Relaxed structures: CdZn3S3Se

In strained CdZn3S3Se, one Se atom in 4 was replaced by Cl or Sb. All runs used one cell of 32 atoms, in which the atoms and the lattice normal to the strained plane relaxed.

CdZn3S3Se (Cm), under +1.6% of biaxial strain in the (001) plane (on the ordered crystal's own axes), relaxed in PBE:
{"group": "Cm", "cell": {"a": 14.685, "b": 4.034, "c": 6.86, "beta": 116.3}, "sites": [["Cd", "2a", 0.2521, 0.5, 0.4154], ["S", "2a", 0.1808, 0, 0.5264], ["S", "2a", 0.1852, 0.5, 0.0012], ["S", "2a", 0.4468, 0.5, 0.6203], ["Se", "2a", 0.4355, 0, 0.1054], ["Zn", "2a", 0.0009, 0, 0.3431], ["Zn", "2a", 0.0046, 0.5, 0.8308], ["Zn", "2a", 0.2441, 0, 0.9073]]}

Cl substituting for Se in CdZn3S3Se (Cm), under +1.6% of biaxial strain in the (001) plane (on the ordered crystal's own axes), 1 in 4, relaxed in PBE:
32
Lattice="-4.1956 3.0496 -6.0973 2.1018 4.7419 6.0973 10.3011 6.9453 -6.1238" pbc="T T T"
Zn 7.161 10.279 -10.151
S 3.556 9.31 -8.376
S 0.897 6.518 -7.776
S 7.637 10.406 -7.822
Cd 5.413 9.809 -6.669
S -1.089 3.884 -5.126
S 5.686 7.797 -5.111
S 4.641 11.686 -5.111
Cl 2.984 4.979 -4.748
Se 1.793 8.836 -4.711
Se 9.572 8.844 -4.71
Se 8.528 12.729 -4.71
Zn 3.672 7.364 -4.005
Zn 7.413 8.254 -3.563
Zn 6.364 12.157 -3.563
Zn 0.293 4.256 -3.328
S 6.694 10.153 -2.276
S 1.006 2.335 -2.23
S -0.053 6.275 -2.23
S 4.051 7.343 -1.678
S 10.753 11.244 -1.703
Zn 4.659 9.606 -1.24
Zn -1.034 1.794 -1.073
Zn -2.089 5.721 -1.073
Zn 5.758 5.724 -1.132
Cd 8.533 10.647 -0.554
Cd 2.857 2.884 -0.529
Cd 1.824 6.728 -0.529
S 2.082 4.737 1.021
Zn 0.031 4.185 2.09
Zn 6.876 8.002 2.092
Zn 3.8 5.198 2.544

Sb substituting for Se in CdZn3S3Se (Cm), under +1.6% of biaxial strain in the (001) plane (on the ordered crystal's own axes), 1 in 4, spin-polarized, relaxed in PBE:
32
Lattice="-4.2004 3.0483 -6.0848 2.1066 4.7432 6.0848 10.2966 6.944 -6.0983" pbc="T T T"
Zn 7.163 10.279 -10.113
S 3.529 9.302 -8.341
S 0.889 6.505 -7.756
S 7.619 10.402 -7.784
Cd 5.405 9.807 -6.666
S -1.117 3.877 -5.085
S 5.718 7.826 -5.099
S 4.683 11.677 -5.099
Sb 2.791 4.927 -4.657
Se 1.8 8.838 -4.667
Se 9.578 8.844 -4.682
Se 8.534 12.731 -4.682
Zn 3.713 7.309 -3.999
Zn 7.432 8.257 -3.55
Zn 6.382 12.163 -3.55
Zn 0.558 4.327 -3.488
S 6.701 10.155 -2.298
S 0.955 2.322 -2.207
S -0.104 6.261 -2.207
S 4.043 7.351 -1.671
S 10.723 11.236 -1.683
Zn 4.693 9.615 -1.17
Zn -1.045 1.785 -1.07
Zn -2.104 5.723 -1.07
Zn 5.714 5.713 -1.103
Cd 2.84 2.841 -0.541
Cd 1.788 6.757 -0.541
Cd 8.495 10.637 -0.536
S 2.1 4.741 0.995
Zn 0.054 4.192 2.076
Zn 6.889 8.071 2.086
Zn 3.779 5.193 2.585
